Computed properties of RuCo7 (P-6m2)

This crystal was derived from RhCo7 (P-6m2) by replacing Rh by Ru.

Method
Structure relaxed by r2SCAN in a DFT program. Relaxed separately: the hybrid HSE06, PBEsol and the machine-learned potential SevenNet-l3i5.

Computing times, on virtual CPUs of a shared Intel Xeon server
Method | k-points | One run
r2SCAN | 9×9×10 | 4.4 min on 6 CPUs
PBEsol | 9×9×10 | 2.8 min on 4 CPUs
r2SCAN+rVV10 | 9×9×10 | 4.7 min on 2 CPUs
HISS | 7×7×8 | 6.8 min on 12 CPUs
HSE06 | 7×7×8 | 4.1 min on 16 CPUs
SevenNet-l3i5 | n/a | 1.5 s on 1 CPU
PBEsol+DMFT (w2dynamics) | 12×12×12 | not given
One run is the wall time to compute the 8-atom cell from scratch, at fixed geometry with those k-points, plus any analysis of its bands, orbitals and charges, which differs between methods. DMFT's k-points and times are for primitive cells, which can have fewer atoms, and one run covers its bands and all the iterations of its loop.

r2SCAN tends to overstate a metal's moments. HSE06 tends to make a metal's bands too wide and its moments too large, so a GGA is often nearer to measurement. The density of states is a broadened average over interpolated bands, and can be 20% or more from the value at the Fermi level itself. Bulk RuCo7 was computed with parallel spins. At its relaxed geometry under PBEsol, the lower of two antiparallel starts ends about 40 meV per magnetic atom higher, and no other order was tried. That test may not hold for r2SCAN, which finds much larger moments. A review of the runs doubts the volume per atom, spin moment per atom, density of states and formation energy from HSE06, as the run may have ended in a false, metastable or unconverged electronic or spin state.

Structure
The crystal is hexagonal, P-6m2 (No. 187), with a = 5.024 Å, c = 4.082 Å. Its sites are Co 1e (2/3, 1/3, 0), 3j (0.1703, 0.3407, 0), 3k (0.0002, 0.5001, 1/2); Ru 1b (0, 0, 1/2).

Properties
Formation energy (eV/atom): r2SCAN gives 0.080, HSE06 gives −0.051, PBEsol gives 0.072, SevenNet-l3i5 gives 0.066
Spin moment per atom (μB): r2SCAN gives 1.67, HSE06 gives 1.96, PBEsol gives 1.20
Volume per atom (Å³): r2SCAN gives 11.15, HSE06 gives 12.21, PBEsol gives 10.69, SevenNet-l3i5 gives 11.17
Bulk modulus (GPa): SevenNet-l3i5 gives 180
Density of states at E_F (states/eV per atom): r2SCAN gives 0.85, HSE06 gives 0.28, PBEsol gives 1.23

It has no band gap in r2SCAN, and the states at the Fermi level are mainly Co d. It has none in HISS or HSE06 either. Dynamical mean-field theory (PBEsol+DMFT in w2dynamics; U = 7.3 eV and J = 0.88 eV on Co d; U = 4.7 eV and J = 0.62 eV on Ru d) describes the paramagnet at 600 K. Such results depend on U and J. The paramagnet is a Fermi liquid. It has a mass enhancement of 2.0 and unscreened d moments of up to 0.9 μB.

Stability
At 0 K, SevenNet-l3i5 finds no imaginary vibration in a supercell of 64 atoms. In r2SCAN it is unstable against its elements.